Relaxed structures: GaAl2P3

Films of GaAl2P3 with (110) faces were cut to different thicknesses. Each has the bulk's composition, and bare surfaces. Indices refer to the conventional cell of the ordered crystal (C2221). On the cubic axes of the simpler crystal in which Al and Ga aren't told apart, (110) is of the type {310}. The in-plane lattice was held at the bulk's, and all atoms relaxed.

GaAl2P3 (C2221), relaxed in HSE06:
{"group": "C222_1", "cell": {"a": 5.472, "b": 16.42, "c": 5.474}, "sites": [["Al", "4b", 0, 0.25, 0.25], ["Al", "4b", 0, 0.4166, 0.75], ["Ga", "4b", 0, 0.0832, 0.75], ["P", "4a", 0.2493, 0.5, 0.5], ["P", "8c", 0.2498, 0.3332, 0]]}

The (110) surface of GaAl2P3 (C2221), 5.2 Å film, relaxed in HSE06:
12
Lattice="5.4737 0 0 0 8.6545 0 0 0 17.3157" pbc="T T F"
P 0.401 4.763 6.298
P 2.92 7.345 7.177
Ga 3.919 5.247 7.318
Al 1.032 3.139 7.754
Al 1.267 6.051 8.135
P 0.04 1.175 8.335
P 2.776 4.019 8.981
Al 4.004 7.797 9.18
Al 3.769 2.054 9.562
Ga 1.182 8.601 9.997
P 0.183 6.503 10.139
P 3.137 0.431 11.017

The (110) surface of GaAl2P3 (C2221), 5.2 Å film, relaxed in PBEsol:
12
Lattice="5.4615 0 0 0 8.6344 0 0 0 17.3157" pbc="T T F"
P 0.382 4.746 6.322
P 2.93 7.344 7.165
Ga 3.91 5.235 7.396
Al 1.038 3.159 7.827
Al 1.253 6.065 8.115
P 0.045 1.136 8.226
P 2.776 4.045 9.09
Al 3.983 7.752 9.2
Al 3.769 2.023 9.488
Ga 1.179 8.581 9.919
P 0.199 6.472 10.151
P 3.113 0.436 10.993

The (110) surface of GaAl2P3 (C2221), 5.2 Å film, relaxed in r2SCAN:
12
Lattice="5.4691 0 0 0 8.6525 0 0 0 17.3157" pbc="T T F"
P 0.393 4.764 6.292
P 2.905 7.345 7.179
Ga 3.923 5.267 7.314
Al 1.029 3.129 7.729
Al 1.281 6.017 8.153
P 0.039 1.18 8.363
P 2.774 4.012 8.953
Al 4.015 7.828 9.163
Al 3.764 2.064 9.586
Ga 1.189 8.578 10.002
P 0.17 6.5 10.136
P 3.128 0.429 11.024

The (110) surface of GaAl2P3 (C2221), 10.4 Å film, relaxed in HSE06:
24
Lattice="5.4737 0 0 0 8.6545 0 0 0 22.4957" pbc="T T F"
P 5.328 4.996 6.485
P 2.706 7.301 7.259
Ga 3.272 5.091 7.482
Al 0.678 3.182 7.698
Al 4.997 7.137 7.74
P 0.043 0.976 8.136
P 2.589 3.544 9.006
Ga 1.724 8.256 9.221
Al 4.202 1.937 9.876
P 0.169 6.61 9.999
Al 1.517 4.803 10.72
P 2.881 0.421 11.043
P 0.144 3.042 11.453
Al 4.254 7.314 11.776
P 2.906 5.508 12.497
Al 1.466 1.527 12.619
Ga 4.46 3.862 13.275
P 5.326 8.574 13.489
P 2.78 2.488 14.36
Al 3.415 0.281 14.797
Al 2.26 4.98 14.755
Ga 0.535 7.027 15.014
P 5.443 4.817 15.237
P 2.591 7.121 16.01

The (110) surface of GaAl2P3 (C2221), 10.4 Å film, relaxed in PBEsol:
24
Lattice="5.4615 0 0 0 8.6344 0 0 0 22.4957" pbc="T T F"
P 5.31 5.002 6.473
P 2.67 7.277 7.27
Ga 3.264 5.074 7.502
Al 0.662 3.202 7.725
Al 4.992 7.14 7.714
P 0.056 0.967 8.126
P 2.593 3.521 9.022
Ga 1.719 8.237 9.238
Al 4.205 1.915 9.874
P 0.158 6.588 9.981
Al 1.529 4.806 10.718
P 2.881 0.412 11.056
P 0.15 3.044 11.439
Al 4.259 7.284 11.778
P 2.889 5.502 12.515
Al 1.474 1.541 12.622
Ga 4.45 3.853 13.258
P 5.324 8.569 13.473
P 2.787 2.488 14.369
Al 3.393 0.253 14.77
Al 2.261 4.949 14.782
Ga 0.533 7.016 14.993
P 5.401 4.813 15.226
P 2.58 7.088 16.022

The (110) surface of GaAl2P3 (C2221), 10.4 Å film, relaxed in r2SCAN:
24
Lattice="5.4691 0 0 0 8.6525 0 0 0 22.4957" pbc="T T F"
P 5.32 4.991 6.48
P 2.706 7.302 7.263
Ga 3.279 5.097 7.484
Al 0.693 3.179 7.682
Al 4.999 7.134 7.737
P 0.038 0.983 8.128
P 2.591 3.558 9.005
Ga 1.711 8.255 9.214
Al 4.196 1.948 9.871
P 0.167 6.605 9.999
Al 1.508 4.798 10.727
P 2.872 0.425 11.028
P 0.137 3.038 11.467
Al 4.242 7.317 11.768
P 2.901 5.51 12.496
Al 1.461 1.514 12.624
Ga 4.446 3.86 13.282
P 5.325 8.557 13.491
P 2.773 2.48 14.368
Al 3.427 0.283 14.813
Al 2.265 4.981 14.759
Ga 0.544 7.018 15.012
P 5.441 4.813 15.233
P 2.586 7.124 16.016

The (110) surface of GaAl2P3 (C2221), 15.5 Å film, relaxed in HSE06:
36
Lattice="5.4737 0 0 0 8.6545 0 0 0 27.6756" pbc="T T F"
P 5.269 4.97 6.465
P 2.667 7.291 7.201
Ga 3.241 5.094 7.518
Al 0.666 3.19 7.69
Al 4.964 7.146 7.676
P 0.027 0.995 8.138
P 2.542 3.572 9.065
Ga 1.714 8.237 9.168
Al 4.207 1.995 9.896
P 0.13 6.598 9.927
Al 1.407 4.798 10.766
P 2.877 0.434 10.962
P 0.034 3.059 11.612
Al 4.238 7.331 11.694
P 2.806 5.62 12.52
Al 1.388 1.337 12.552
Ga 4.174 3.891 13.394
P 0.071 8.223 13.43
P 2.807 2.164 14.246
Ga 1.438 6.497 14.282
Al 4.125 0.395 15.124
P 0.069 4.768 15.155
Al 1.501 3.056 15.981
P 2.771 7.329 16.064
P 0.14 1.299 16.714
Al 4.144 5.589 16.91
P 2.866 3.789 17.749
Al 1.47 8.392 17.779
Ga 4.451 2.151 18.507
P 5.279 6.815 18.61
P 2.764 0.738 19.537
Al 2.227 3.241 20
Al 3.403 7.198 19.985
Ga 0.504 5.293 20.157
P 5.404 3.096 20.475
P 2.532 5.417 21.211

The (110) surface of GaAl2P3 (C2221), 15.5 Å film, relaxed in PBEsol:
36
Lattice="5.4615 0 0 0 8.6344 0 0 0 27.6756" pbc="T T F"
P 5.246 4.969 6.461
P 2.628 7.266 7.211
Ga 3.23 5.078 7.546
Al 0.651 3.202 7.716
Al 4.961 7.144 7.658
P 0.041 0.982 8.137
P 2.541 3.55 9.086
Ga 1.713 8.211 9.191
Al 4.212 1.982 9.897
P 0.118 6.578 9.918
Al 1.41 4.796 10.772
P 2.876 0.431 10.976
P 0.033 3.061 11.612
Al 4.236 7.306 11.702
P 2.801 5.606 12.534
Al 1.382 1.342 12.555
Ga 4.168 3.881 13.392
P 0.079 8.201 13.433
P 2.81 2.162 14.242
Ga 1.437 6.482 14.284
Al 4.113 0.387 15.121
P 0.07 4.757 15.142
Al 1.505 3.057 15.974
P 2.764 7.302 16.063
P 0.145 1.298 16.7
Al 4.141 5.568 16.903
P 2.849 3.786 17.758
Al 1.481 8.381 17.778
Ga 4.443 2.152 18.485
P 5.272 6.813 18.59
P 2.772 0.747 19.539
Al 2.23 3.22 20.018
Al 3.382 7.161 19.959
Ga 0.499 5.285 20.13
P 5.359 3.097 20.464
P 2.516 5.394 21.215

The (110) surface of GaAl2P3 (C2221), 15.5 Å film, relaxed in r2SCAN:
36
Lattice="5.4691 0 0 0 8.6525 0 0 0 27.6756" pbc="T T F"
P 5.261 4.958 6.458
P 2.665 7.287 7.208
Ga 3.245 5.095 7.519
Al 0.677 3.182 7.68
Al 4.971 7.134 7.671
P 0.022 0.996 8.13
P 2.544 3.582 9.063
Ga 1.702 8.233 9.168
Al 4.2 2.002 9.89
P 0.128 6.593 9.929
Al 1.404 4.795 10.771
P 2.871 0.434 10.953
P 0.03 3.056 11.615
Al 4.231 7.331 11.694
P 2.804 5.617 12.524
Al 1.389 1.336 12.552
Ga 4.17 3.891 13.395
P 0.072 8.219 13.43
P 2.807 2.166 14.246
Ga 1.435 6.494 14.281
Al 4.124 0.396 15.124
P 0.069 4.768 15.151
Al 1.496 3.054 15.981
P 2.765 7.329 16.061
P 0.137 1.298 16.723
Al 4.138 5.59 16.904
P 2.862 3.792 17.746
Al 1.465 8.383 17.786
Ga 4.437 2.152 18.508
P 5.278 6.803 18.613
P 2.757 0.737 19.545
Al 2.237 3.251 20.005
Al 3.412 7.203 19.996
Ga 0.511 5.29 20.157
P 5.399 3.098 20.468
P 2.526 5.427 21.217
